Relaxed structures: MgTa2O6

In MgTa2O6, one Ta atom in 8 was replaced by Zr, Ru or Sn. All runs used one cell of 36 atoms, in which the atoms and the lattice relaxed.

MgTa2O6 (P42/mnm), relaxed in r2SCAN:
{"group": "P4_2/mnm", "cell": {"a": 4.724, "c": 9.191}, "sites": [["Mg", "2a", 0, 0, 0], ["O", "4g", 0.1894, 0.1894, 0.5], ["O", "8j", 0.2023, 0.2023, 0.1756], ["Ta", "4e", 0, 0, 0.3322]]}

Zr substituting for Ta in MgTa2O6 (P42/mnm), 1 in 8, relaxed in r2SCAN:
36
Lattice="4.7522 4.7522 0 4.7296 -4.7296 0 -4.7409 -0.0113 -9.2538" pbc="T T T"
Ta 2.365 -2.365 -7.667
O 3.759 0.993 -7.735
Ta 2.376 2.376 -7.715
O 0.993 3.759 -7.735
O 0.948 -0.948 -7.637
O -0.948 0.948 -7.637
O 1.446 -3.284 -6.251
O -1.412 -1.412 -6.261
O 3.284 -1.446 -6.251
O 1.412 1.412 -6.261
Ta 0 0 -6.196
Zr 4.741 0.011 -6.195
Mg 2.365 -2.365 -4.624
O 0.892 -0.892 -4.634
O -0.892 0.892 -4.634
Mg 2.376 2.376 -4.602
O 5.66 -0.908 -4.525
O 3.822 0.93 -4.525
Ta 0 0 -3.092
Ta 4.741 0.011 -3.096
O 3.326 -1.404 -2.982
O 1.404 1.404 -2.973
O 6.156 1.427 -2.982
O 3.348 3.348 -2.973
O 3.771 -3.771 -1.645
O 0.959 -0.959 -1.645
O 5.702 -0.95 -1.596
O 3.779 0.973 -1.596
Ta 2.365 -2.365 -1.548
Ta 2.376 2.376 -1.516
O 3.265 -1.464 -0.021
Mg 0 0 -0.015
Mg 4.741 0.011 -0.014
O 1.477 1.477 -0.003
O 6.217 1.487 -0.021
O 3.275 3.275 -0.003

Zr substituting for Ta in MgTa2O6 (P42/mnm), 1 in 8, relaxed in PBEsol:
36
Lattice="4.7531 4.7531 0 4.731 -4.731 0 -4.742 -0.0111 -9.2359" pbc="T T T"
Ta 2.365 -2.365 -7.656
O 3.76 0.993 -7.713
Ta 2.377 2.377 -7.701
O 0.993 3.76 -7.713
O 0.95 -0.95 -7.619
O -0.95 0.95 -7.619
O -1.411 -1.411 -6.252
O 1.411 1.411 -6.252
O 1.443 -3.288 -6.241
O 3.288 -1.443 -6.241
Ta 0 0 -6.181
Zr 4.742 0.011 -6.181
Mg 2.365 -2.365 -4.615
O 0.893 -0.893 -4.625
O -0.893 0.893 -4.625
Mg 2.377 2.377 -4.595
O 5.661 -0.908 -4.521
O 3.823 0.93 -4.521
Ta 0 0 -3.085
Ta 4.742 0.011 -3.09
O 3.328 -1.403 -2.973
O 1.403 1.403 -2.966
O 6.156 1.425 -2.973
O 3.35 3.35 -2.966
O 3.771 -3.771 -1.645
O 0.96 -0.96 -1.645
O 5.705 -0.952 -1.598
O 3.779 0.974 -1.598
Ta 2.365 -2.365 -1.544
Ta 2.377 2.377 -1.515
O 3.267 -1.464 -0.019
Mg 0 0 -0.014
Mg 4.742 0.011 -0.014
O 1.477 1.477 -0.002
O 6.217 1.486 -0.019
O 3.277 3.277 -0.002

Ru substituting for Ta in MgTa2O6 (P42/mnm), 1 in 8, spin-polarized, relaxed in r2SCAN:
36
Lattice="4.7104 4.7104 0 4.7154 -4.7154 0 -4.7129 0.0025 -9.1656" pbc="T T T"
O 1.465 -3.25 -9.163
O -1.462 -1.462 -9.158
O 3.25 -1.465 -9.163
O 1.462 1.462 -9.158
Mg 4.713 -0.003 -9.141
Ta 2.358 -2.358 -7.607
O 0.951 -0.951 -7.56
O -0.951 0.951 -7.56
Ta 2.355 2.355 -7.61
O 3.769 0.942 -7.536
O 0.942 3.769 -7.536
O 1.392 -3.323 -6.191
O -1.403 -1.403 -6.185
O 3.323 -1.392 -6.191
O 1.403 1.403 -6.185
Ta 0 0 -6.121
Ru 4.713 -0.003 -6.126
Mg 2.358 -2.358 -4.573
O 0.895 -0.895 -4.581
O 5.6 -0.89 -4.621
O -0.895 0.895 -4.581
O 3.826 0.885 -4.621
Mg 2.355 2.355 -4.591
Ta 4.713 -0.003 -3.068
O 3.31 -1.405 -2.976
Ta 0 0 -3.041
O 1.404 1.404 -2.985
O 6.116 1.4 -2.976
O 3.306 3.306 -2.985
O 3.762 -3.762 -1.6
O 0.954 -0.954 -1.6
O 5.667 -0.956 -1.627
O 3.759 0.951 -1.627
Ta 2.358 -2.358 -1.532
Ta 2.355 2.355 -1.532
Mg 4.713 -0.003 -0.007

Ru substituting for Ta in MgTa2O6 (P42/mnm), 1 in 8, spin-polarized, relaxed in PBEsol:
36
Lattice="4.7129 4.7129 0 4.7181 -4.7181 0 -4.7155 0.0026 -9.1472" pbc="T T T"
O 1.465 -3.253 -9.143
O -1.462 -1.462 -9.141
O 3.253 -1.465 -9.143
Mg 4.715 -0.003 -9.12
O 1.462 1.462 -9.141
Ta 2.359 -2.359 -7.587
Ta 2.356 2.356 -7.597
O 0.952 -0.952 -7.543
O 3.768 0.945 -7.509
O -0.952 0.952 -7.543
O 0.945 3.768 -7.509
O 1.389 -3.329 -6.185
O -1.402 -1.402 -6.174
O 3.329 -1.389 -6.185
O 1.402 1.402 -6.174
Ta 0 0 -6.109
Ru 4.715 -0.003 -6.113
Mg 2.359 -2.359 -4.564
O 0.897 -0.897 -4.572
O 5.603 -0.891 -4.615
O -0.897 0.897 -4.572
O 3.828 0.885 -4.615
Mg 2.356 2.356 -4.581
Ta 4.715 -0.003 -3.065
O 3.313 -1.405 -2.97
Ta 0 0 -3.035
O 1.404 1.404 -2.975
O 6.118 1.4 -2.97
O 3.309 3.309 -2.975
O 3.763 -3.763 -1.598
O 0.955 -0.955 -1.598
O 5.671 -0.958 -1.629
O 3.76 0.953 -1.629
Ta 2.359 -2.359 -1.53
Ta 2.356 2.356 -1.526
Mg 4.715 -0.003 -0.009

Sn substituting for Ta in MgTa2O6 (P42/mnm), 1 in 8, relaxed in r2SCAN:
36
Lattice="4.7385 4.7385 0 4.726 -4.726 0 -4.7323 -0.0062 -9.2307" pbc="T T T"
Mg 4.732 0.006 -9.226
O 3.757 0.981 -7.687
Ta 2.369 2.369 -7.687
O 0.981 3.757 -7.687
Ta 2.363 -2.363 -7.64
O 0.947 -0.947 -7.621
O -0.947 0.947 -7.621
O 1.434 -3.292 -6.229
O -1.408 -1.408 -6.242
O 3.292 -1.434 -6.229
Ta 0 0 -6.179
Sn 4.732 0.006 -6.178
O 1.408 1.408 -6.242
Mg 2.363 -2.363 -4.609
O 0.893 -0.893 -4.619
O 5.65 -0.911 -4.555
O -0.893 0.893 -4.619
O 3.815 0.924 -4.555
Mg 2.369 2.369 -4.6
Ta 0 0 -3.079
Ta 4.732 0.006 -3.09
O 3.32 -1.406 -2.979
O 1.402 1.402 -2.972
O 6.144 1.418 -2.979
O 3.336 3.336 -2.972
O 3.768 -3.768 -1.633
O 0.958 -0.958 -1.633
O 5.693 -0.954 -1.616
O 3.772 0.967 -1.616
Ta 2.363 -2.363 -1.541
Ta 2.369 2.369 -1.512
O 3.262 -1.464 -0.015
Mg 4.732 0.006 -0.014
O 1.473 1.473 0.001
O 6.202 1.476 -0.015
O 3.265 3.265 0.001

Sn substituting for Ta in MgTa2O6 (P42/mnm), 1 in 8, relaxed in PBEsol:
36
Lattice="4.7422 4.7422 0 4.7298 -4.7298 0 -4.736 -0.0062 -9.2194" pbc="T T T"
Mg -4.736 -0.006 -9.218
O -3.261 1.468 -9.218
O -1.468 3.261 -9.218
O 3.759 0.983 -7.682
Ta 2.371 2.371 -7.68
O 0.983 3.759 -7.682
Ta 2.365 -2.365 -7.638
O 0.949 -0.949 -7.608
O -0.949 0.949 -7.608
O 1.437 -3.293 -6.223
O -1.408 -1.408 -6.24
O 3.293 -1.437 -6.223
Ta 0 0 -6.17
Sn 4.736 0.006 -6.168
O 1.408 1.408 -6.24
Mg 2.365 -2.365 -4.602
O 0.893 -0.893 -4.615
O -0.893 0.893 -4.615
Mg 2.371 2.371 -4.597
O 5.656 -0.914 -4.543
O 3.816 0.927 -4.543
Ta 0 0 -3.076
Ta 4.736 0.006 -3.079
O 3.325 -1.405 -2.97
O 1.402 1.402 -2.964
O 6.147 1.418 -2.97
O 3.34 3.34 -2.964
O 3.77 -3.77 -1.635
O 0.96 -0.96 -1.635
O 5.699 -0.957 -1.616
O 3.773 0.969 -1.616
Ta 2.365 -2.365 -1.539
Ta 2.371 2.371 -1.513
O 3.265 -1.464 -0.015
Mg 4.736 0.006 -0.011
O 6.207 1.477 -0.015
